Relaxed structures: HfZr3O8

Hydrostatic pressure was applied to HfZr3O8. The atoms and the lattice relaxed at each pressure.

HfZr3O8 (I-42m), at 3 GPa, relaxed in PBEsol:
{"group": "I-42m", "cell": {"a": 5.043, "c": 10.272}, "sites": [["Hf", "2a", 0, 0, 0], ["O", "8i", 0.2492, 0.2492, 0.8979], ["O", "8i", 0.2496, 0.2496, 0.1474], ["Zr", "2b", 0, 0, 0.5], ["Zr", "4d", 0, 0.5, 0.25]]}

HfZr3O8 (I-42m), at 3 GPa, relaxed in r2SCAN:
{"group": "I-42m", "cell": {"a": 5.065, "c": 10.363}, "sites": [["Hf", "2a", 0, 0, 0], ["O", "8i", 0.2488, 0.2488, 0.9003], ["O", "8i", 0.2499, 0.2499, 0.1496], ["Zr", "2b", 0, 0, 0.5], ["Zr", "4d", 0, 0.5, 0.25]]}

HfZr3O8 (I-42m), at 6 GPa, relaxed in PBEsol:
{"group": "I-42m", "cell": {"a": 5.024, "c": 10.205}, "sites": [["Hf", "2a", 0, 0, 0], ["O", "8i", 0.2492, 0.2492, 0.8963], ["O", "8i", 0.2495, 0.2495, 0.1457], ["Zr", "2b", 0, 0, 0.5], ["Zr", "4d", 0, 0.5, 0.25]]}

HfZr3O8 (I-42m), at 6 GPa, relaxed in r2SCAN:
{"group": "I-42m", "cell": {"a": 5.046, "c": 10.292}, "sites": [["Hf", "2a", 0, 0, 0], ["O", "8i", 0.2489, 0.2489, 0.8987], ["O", "8i", 0.2497, 0.2497, 0.148], ["Zr", "2b", 0, 0, 0.5], ["Zr", "4d", 0, 0.5, 0.25]]}

HfZr3O8 (I-42m), at 12 GPa, relaxed in PBEsol:
{"group": "I-42m", "cell": {"a": 4.989, "c": 10.088}, "sites": [["Hf", "2a", 0, 0, 0], ["O", "8i", 0.2493, 0.2493, 0.8932], ["O", "8i", 0.2495, 0.2495, 0.1427], ["Zr", "2b", 0, 0, 0.5], ["Zr", "4d", 0, 0.5, 0.25]]}

HfZr3O8 (I-42m), at 12 GPa, relaxed in r2SCAN:
{"group": "I-42m", "cell": {"a": 5.011, "c": 10.169}, "sites": [["Hf", "2a", 0, 0, 0], ["O", "8i", 0.249, 0.249, 0.8957], ["O", "8i", 0.2495, 0.2495, 0.145], ["Zr", "2b", 0, 0, 0.5], ["Zr", "4d", 0, 0.5, 0.25]]}
